Mo2PtAu (Cmmm)

This crystal was built from Nb2PtAu (Cmmm) by replacing Nb by Mo.

r2SCAN: meta-GGA DFT (our DFT code), gave the structure
PBEsol: plane-wave DFT (our DFT code), relaxed for itself

Computing times, on virtual CPUs of a shared AMD EPYC server
Method | k-points | One run
r2SCAN (our DFT code) | 9×9×14 | 51 s on 1 CPU
PBEsol (our DFT code) | 9×9×14 | 53 s on 1 CPU
revTPSS (VASP) | 9×9×14 | not given
OFR2 (VASP) | 9×9×14 | not given
HSE06 (our DFT code) | 7×7×11 | 49 s on 4 CPUs
HISS (our DFT code) | 7×7×11 | 44 s on 4 CPUs
One run is the wall time to compute the 4-atom cell from scratch, at fixed geometry with those k-points, plus any analysis of its bands, orbitals and charges, which differs between methods.

The plasma energy is the unscreened one, from the bands' slopes on the Fermi surface, which was sampled on a fine grid of its own, and not on the k-mesh. It is not the plasmon's energy, which is shifted by transitions between bands. Among metals that have been measured, Drude fits to optical data mostly come within 10% of such values for simple and noble metals. They are up to about 40% lower for transition metals and their compounds, and lower still for strongly correlated ones. The mean over directions is a root mean square. Spin-orbit coupling can matter with Au and Pt: in tests on metals with 5d elements, it lowered the plasma energy by 5% typically and 17% at most. The product ρλ of resistivity and mean free path follows from the Fermi surface alone, which was sampled on a fine grid of its own, and not on the k-mesh. It assumes one mean free path λ for all electrons, and gives neither ρ nor λ by itself. The smaller it is, the less resistivity a thin film's or wire's surfaces add. As a guide to real films it is rough: among metals that have been measured, fits to resistivity against thickness match it for some, and are larger for most, at times tenfold. The mean over directions is a harmonic one. Spin-orbit coupling can matter with Au and Pt: in tests on W and Pt, it raised ρλ by 10 to 25%.

Method | Formation energy (eV/atom) | Volume per atom (Å³) | Drude plasma energy (mean over directions), in eV | Resistivity times mean free path, ρλ (mean over directions), in 10⁻¹⁶ Ω m²
r2SCAN | 0.033 | 15.65 | 6.05 | 7.85
PBEsol | −0.011 | 15.36 | 6.11 | 7.31

It has no band gap in r2SCAN, and the states at the Fermi level are mainly Mo d. It has none in HSE06 or HISS either.

At 0 K, PBEsol finds it unstable, with imaginary vibration at the zone centre (down to 66i cm⁻¹). In r2SCAN it is unstable against its elements.

data_Mo2PtAu
_symmetry_space_group_name_H-M 'Cmmm'
_symmetry_Int_Tables_number 65
_cell_length_a 5.444
_cell_length_b 8.427
_cell_length_c 2.728
_cell_angle_alpha 90
_cell_angle_beta 90
_cell_angle_gamma 90
loop_
_atom_site_label
_atom_site_fract_x
_atom_site_fract_y
_atom_site_fract_z
Mo1 0.25 0.25 0
Pt1 0 0.5 0.5
Au1 0 0 0.5